Relaxed structures: KAu2P

Superlattices of KAu2P and KAu2As were built with (110) interfaces. Each has n planes of P and then n of As, and n was varied. Each stands free: its atoms and lattice relaxed, so the two kinds of layer share one in-plane lattice. The two pure crystals are given unstrained, in the same structure.

K2Au4AsP (I-4), 1 + 1 superlattice, unstable to distortion according to a learned potential, relaxed in PBEsol (VASP):
{"group": "I-4", "cell": {"a": 5.676, "c": 15.214}, "sites": [["As", "2d", 0, 0.5, 0.75], ["Au", "8g", 0.0284, 0.7499, 0.6197], ["K", "2a", 0, 0, 0], ["K", "2c", 0, 0.5, 0.25], ["P", "2b", 0, 0, 0.5]]}

K2Au4AsP (Pc), 2 + 2 superlattice, relaxed in PBEsol (VASP):
{"group": "Pc", "cell": {"a": 7.993, "b": 8.003, "c": 8.543, "beta": 116.63}, "sites": [["As", "2a", 0.9989, 0.3564, 0.0009], ["Au", "2a", 0.0073, 0.4938, 0.7514], ["Au", "2a", 0.249, 0.2392, 0.2675], ["Au", "2a", 0.5062, 0.0066, 0.2485], ["Au", "2a", 0.7392, 0.2522, 0.7328], ["K", "2a", 0.5, 0.3727, 0.9983], ["K", "2a", 0.998, 0.1233, 0.5013], ["P", "2a", 0.5013, 0.1181, 0.4992]]}

K2Au4AsP (C2), 3 + 3 superlattice, relaxed in PBEsol (VASP):
{"group": "C2", "cell": {"a": 7.957, "b": 15.262, "c": 12.73, "beta": 108.17}, "sites": [["As", "2b", 0, 0.8337, 0.5], ["As", "4c", 0.1584, 0.5834, 0.3191], ["Au", "4c", 0.0033, 0.4487, 0.7527], ["Au", "4c", 0.0804, 0.2062, 0.9166], ["Au", "4c", 0.0905, 0.7063, 0.4183], ["Au", "4c", 0.1608, 0.9606, 0.5925], ["Au", "4c", 0.1713, 0.9599, 0.0757], ["Au", "4c", 0.232, 0.7175, 0.2381], ["K", "2a", 0, 0.5839, 0], ["K", "2b", 0, 0.3329, 0.5], ["K", "4c", 0.1675, 0.0833, 0.3302], ["K", "4c", 0.1703, 0.8343, 0.8361], ["P", "2a", 0, 0.0829, 0], ["P", "4c", 0.1727, 0.3331, 0.8461]]}

KAu2As (I-42d), relaxed in PBEsol (VASP):
{"group": "I-42d", "cell": {"a": 5.638, "c": 15.793}, "sites": [["As", "4b", 0, 0, 0.5], ["Au", "8d", 0.0343, 0.75, 0.625], ["K", "4a", 0, 0, 0]]}
